Relaxed structures: PbRuP2

In PbRuP2 at 4 GPa, every P atom was replaced by As or Sb. Each began in the structure of PbRuP2, and the atoms and the lattice relaxed at 4 GPa within its symmetry.

PbRuP2 (R3m), at 4 GPa, relaxed in PBEsol (VASP):
{"group": "R3m", "cell": {"a": 3.82, "c": 19.995}, "sites": [["P", "3a", 0, 0, 0.1051], ["P", "3a", 0, 0, 0.6417], ["Pb", "3a", 0, 0, 0.5086], ["Ru", "3a", 0, 0, 0.9946]]}

PbRuAs2 (R3m), at 4 GPa, relaxed in PBEsol (VASP):
{"group": "R3m", "cell": {"a": 4.03, "c": 20.129}, "sites": [["As", "3a", 0, 0, 0.1051], ["As", "3a", 0, 0, 0.6458], ["Pb", "3a", 0, 0, 0.5091], ["Ru", "3a", 0, 0, 0.99]]}

PbRuSb2 (R3m), at 4 GPa, relaxed in PBEsol (VASP):
{"group": "R3m", "cell": {"a": 3.907, "c": 21.541}, "sites": [["Pb", "3a", 0, 0, 0.5327], ["Ru", "3a", 0, 0, 0.9499], ["Sb", "3a", 0, 0, 0.0937], ["Sb", "3a", 0, 0, 0.6737]]}
